Crystal record: WMo2VS6O2 (Cm)

WMo2VS6O2 was built from WMo2VS8 (Cm; itself made from MoS2 by substitution) by replacing 25% of the S by O in an ordered pattern.

The geometry is from PBE+D3(BJ) (420 eV cutoff) under symmetry constraints.

Computing times, on virtual CPUs of a shared Intel Xeon (Granite Rapids) server
Method | k-points | One run
PBE+D3(BJ) | 9×6×9 | 4.2 min on 2 CPUs
r2SCAN | 9×6×9 | 3 min on 2 CPUs
One run is the wall time to compute the 12-atom cell from scratch, at fixed geometry with those k-points, plus any analysis of its bands, orbitals and charges, which differs between methods.

The density of states is a broadened average over interpolated bands, and can be 20% or more from the value at the Fermi level itself. The formation energy's elemental references include the S8 molecule.

Property | PBE+D3(BJ)
Formation energy (eV/atom) | −1.191
Volume per atom (Å³) | 16.13
Density of states within 0.4 eV of E_F (states/eV per atom) | 0.17

It has no band gap in PBE+D3(BJ), and the states at the Fermi level are mainly V d and Mo d.

Its PBE+D3(BJ) energy of mixing from WMo2VS8 and WMo2VO8 in the Cm structure is +40 meV/atom.

The crystal is monoclinic (Cm). Its primitive cell in fractional coordinates:
a, b, c = 3.056, 5.293, 12.449 Å; α, β, γ = 104.4°, 82.95°, 90°
S 0.3082 0.3887 0.3837
S 0.5612 0.7645 0.8775
S 0.8122 0.8765 0.3757
S 0.1953 0.115 0.6095
S 0.9447 0.7237 0.1106
S 0.0673 0.2724 0.8654
O 0.6714 0.6215 0.6572
O 0.4243 0.2523 0.1513
V 0.1305 0.5364 0.739
Mo 0.6303 0.0083 0.7394
Mo 0.3774 0.9769 0.2451
W 0.8772 0.4639 0.2456